Gd4S3Br6 (C2/c)

The starting structure is that of Nd4S3Br6 (C2/c), with Nd replaced by Gd.

VASP relaxed the atoms and the lattice in PBE+U, with PBE PAW potentials (S, Br, Gd), a 520 eV cutoff, Gaussian smearing of 0.05 eV, U = 6 eV on Gd f and 3×3×3 k-points along the computed cell's own vectors. The spins are collinear and spin–orbit coupling is left out, so no moment has an orbital part. An atom's moment is the part within a sphere round it, so the atoms' moments needn't add up to the cell's. In a test, a search of spin orders like the one below ended with antiparallel spins for three in four known antiferromagnets, and with parallel ones for seven in eight ferromagnets.

Computing times, on virtual CPUs of a shared server
Method | k-points | Work | Runs | Total CPU time
PBE+U (VASP) | 3×3×3 | 1 cell of 26 atoms, relaxed | 6 | 20 h
A total includes any relaxation, mostly from another method's geometry, and further runs for band edges, spin states, other properties or references, whose cells and meshes can differ.

A machine-learned potential finds that the relaxed structure, once disturbed, distorts and gains about 8 meV per atom or more. The PBE+U formation energy is against the pure elements, each relaxed by the same method. It includes the fitted corrections of Wang et al. (2021) that the Materials Project uses: −0.503 eV for each S and −0.534 eV for each Br. In a test on known compounds, such values lay typically 0.05 eV per atom from measured enthalpies, and over 0.18 in one case of ten. It doesn't show whether the crystal is stable against other compounds.

Property | Method and value
Net spin moment of the 26-atom cell | PBE+U gives 0.00 μB
Formation energy | PBE+U gives −2.279 eV/atom
Volume | PBE+U gives 27.30 Å³ per atom

In PBE+U the state given has antiparallel spins that cancel, and a gap at the computed k-points. Its spins started with sizes of 7 μB on Gd. The crystal was first relaxed from a start with parallel spins, and two other patterns of signs were then tried at that geometry. The lower lay 1 meV per atom of Gd below the first state, so it was relaxed in its turn and is the one given. The first had parallel spins, with a net moment of 56.00 μB for this cell. So small a difference leaves the true order open. The relaxation kept the symmetry of the atoms and their starting spins. Any distortions of under 0.02 Å were then averaged out.

The crystal is monoclinic (C2/c). Its 26-atom cell in JSON:
{"lattice_angstrom": [[0.0, 6.7536, 0.0], [-0.5787, 0.0, 7.0495], [14.9067, -3.3768, 0.0357]], "species": ["S", "S", "S", "S", "S", "S", "Br", "Br", "Br", "Br", "Br", "Br", "Br", "Br", "Br", "Br", "Br", "Br", "Gd", "Gd", "Gd", "Gd", "Gd", "Gd", "Gd", "Gd"], "fractional": [[0.4371, 0.2094, 0.7698], [0.5519, 0.25, 0.0], [0.6673, 0.2906, 0.2302], [0.5629, 0.7906, 0.2302], [0.3327, 0.7094, 0.7698], [0.4481, 0.75, 0.0], [0.849, 0.8814, 0.8955], [0.151, 0.1186, 0.1045], [0.7528, 0.5582, 0.6853], [0.8088, 0.3206, 0.4646], [0.0676, 0.9418, 0.3147], [0.2472, 0.4418, 0.3147], [0.9536, 0.6186, 0.1045], [0.0464, 0.3814, 0.8955], [0.9324, 0.0582, 0.6853], [0.3441, 0.1794, 0.5354], [0.6559, 0.8206, 0.4646], [0.1912, 0.6794, 0.5354], [0.2571, 0.0146, 0.8865], [0.4807, 0.0937, 0.3396], [0.5193, 0.9063, 0.6604], [0.7429, 0.9854, 0.1135], [0.1412, 0.4063, 0.6604], [0.6294, 0.5146, 0.8865], [0.8588, 0.5937, 0.3396], [0.3706, 0.4854, 0.1135]]}

Spin moments in μB, in the same order of atoms:
PBE+U: 0.00 0.00 0.00 0.00 0.00 0.00 0.00 0.00 0.00 0.00 0.00 0.00 0.00 0.00 0.00 0.00 0.00 0.00 6.87 6.87 6.87 6.87 −6.87 −6.87 −6.87 −6.87